Relaxed structures: FeMn

Films of FeMn with (110) faces were cut to different thicknesses. Each has the bulk's composition, and bare surfaces. The in-plane lattice was held at the bulk's, and all atoms relaxed.

FeMn (Pm-3m), spin-polarized, relaxed in r2SCAN (VASP):
{"group": "Pm-3m", "cell": {"a": 2.989}, "sites": [["Fe", "1a", 0, 0, 0], ["Mn", "1b", 0.5, 0.5, 0.5]]}

The (110) surface of FeMn (Pm-3m), 5.9 Å film, spin-polarized, relaxed in r2SCAN (VASP) (doubtful: two programs disagree under PBEsol):
6
Lattice="2.8685 0 0 0 4.0566 0 0 0 16.9219" pbc="T T F"
Mn 1.434 0 6.158
Fe 0 2.028 6.501
Fe 0 0 8.461
Mn 1.434 2.028 8.461
Fe 0 2.028 10.42
Mn 1.434 0 10.763

The (110) surface of FeMn (Pm-3m), 5.9 Å film, spin-polarized, relaxed in PBEsol (GPAW) (doubtful: two programs disagree under PBEsol):
6
Lattice="2.7836 0 0 0 3.9366 0 0 0 16.9219" pbc="T T F"
Mn 1.392 0 6.544
Fe 0 1.968 6.545
Fe 0 0 8.461
Mn 1.392 1.968 8.461
Mn 1.392 0 10.378
Fe 0 1.968 10.377

The (110) surface of FeMn (Pm-3m), 5.9 Å film, spin-polarized, relaxed in LDA (VASP):
6
Lattice="2.7417 0 0 0 3.8774 0 0 0 16.9219" pbc="T T F"
Mn 1.371 0 6.587
Fe 0 1.939 6.582
Fe 0 0 8.461
Mn 1.371 1.939 8.461
Mn 1.371 0 10.335
Fe 0 1.939 10.34
